Relaxed structures: HfSTe

Biaxial strain was applied to a sheet of HfSTe in its plane. Positive strain is tensile. Only the atoms relaxed in the strained cells.

A sheet of HfSTe, -1% biaxial strain in its plane, relaxed in PBE (VASP):
3
Lattice="3.7626 0 0 -1.8813 3.2585 0 0 0 16.2403" pbc="T T F"
Te 0 2.172 6.5
Hf 0 0 8.419
S 1.881 1.086 9.73

A sheet of HfSTe, -0.5% biaxial strain in its plane, relaxed in PBE (VASP):
3
Lattice="3.7816 0 0 -1.8908 3.275 0 0 0 16.2403" pbc="T T F"
Te 0 2.183 6.509
Hf 0 0 8.42
S 1.891 1.092 9.72

A sheet of HfSTe, +0.5% biaxial strain in its plane, relaxed in PBE (VASP):
3
Lattice="3.8196 0 0 -1.9098 3.3079 0 0 0 16.2403" pbc="T T F"
Te 0 2.205 6.526
Hf 0 0 8.421
S 1.91 1.103 9.702

A sheet of HfSTe, +1% biaxial strain in its plane, relaxed in PBE (VASP):
3
Lattice="3.8386 0 0 -1.9193 3.3243 0 0 0 16.2403" pbc="T T F"
Te 0 2.216 6.535
Hf 0 0 8.422
S 1.919 1.108 9.692
